Relaxed structures: K2CuBiI6

In K2CuBiI6, every I atom was replaced by Cl or Br. Each began in the structure of K2CuBiI6, and the atoms and the lattice relaxed within its symmetry.

K2CuBiI6 (Fm-3m), unstable to distortion according to a learned potential, relaxed in PBE (VASP):
{"group": "Fm-3m", "cell": {"a": 11.875}, "sites": [["Bi", "4a", 0, 0, 0], ["Cu", "4b", 0, 0, 0.5], ["I", "24e", 0, 0, 0.2606], ["K", "8c", 0.25, 0.25, 0.25]]}

K2CuBiI6 (Fm-3m), unstable to distortion according to a learned potential, relaxed in PBEsol (CP2K):
{"group": "Fm-3m", "cell": {"a": 11.751}, "sites": [["Bi", "4a", 0, 0, 0], ["Cu", "4b", 0, 0, 0.5], ["I", "24e", 0, 0, 0.2627], ["K", "8c", 0.25, 0.25, 0.25]]}

K2CuBiCl6 (Fm-3m), unstable to distortion according to a learned potential, relaxed in PBE (VASP):
{"group": "Fm-3m", "cell": {"a": 10.463}, "sites": [["Bi", "4a", 0, 0, 0], ["Cl", "24e", 0, 0, 0.2608], ["Cu", "4b", 0, 0, 0.5], ["K", "8c", 0.25, 0.25, 0.25]]}

K2CuBiCl6 (Fm-3m), unstable to distortion according to a learned potential, relaxed in PBEsol (CP2K):
{"group": "Fm-3m", "cell": {"a": 10.332}, "sites": [["Bi", "4a", 0, 0, 0], ["Cl", "24e", 0, 0, 0.2644], ["Cu", "4b", 0, 0, 0.5], ["K", "8c", 0.25, 0.25, 0.25]]}

K2CuBiBr6 (Fm-3m), unstable to distortion according to a learned potential, relaxed in PBE (VASP):
{"group": "Fm-3m", "cell": {"a": 11.047}, "sites": [["Bi", "4a", 0, 0, 0], ["Br", "24e", 0, 0, 0.2607], ["Cu", "4b", 0, 0, 0.5], ["K", "8c", 0.25, 0.25, 0.25]]}

K2CuBiBr6 (Fm-3m), unstable to distortion according to a learned potential, relaxed in PBEsol (CP2K):
{"group": "Fm-3m", "cell": {"a": 10.938}, "sites": [["Bi", "4a", 0, 0, 0], ["Br", "24e", 0, 0, 0.2634], ["Cu", "4b", 0, 0, 0.5], ["K", "8c", 0.25, 0.25, 0.25]]}

K2CuBiBr6 (Fm-3m), held on the lattice of K2CuBiI6, relaxed in PBE (VASP):
{"group": "Fm-3m", "cell": {"a": 11.875}, "sites": [["Bi", "4a", 0, 0, 0], ["Br", "24e", 0, 0, 0.252], ["Cu", "4b", 0, 0, 0.5], ["K", "8c", 0.25, 0.25, 0.25]]}

K2CuBiBr6 (Fm-3m), held on the lattice of K2CuBiI6, relaxed in PBEsol (CP2K):
{"group": "Fm-3m", "cell": {"a": 11.75}, "sites": [["Bi", "4a", 0, 0, 0], ["Br", "24e", 0, 0, 0.2575], ["Cu", "4b", 0, 0, 0.5], ["K", "8c", 0.25, 0.25, 0.25]]}
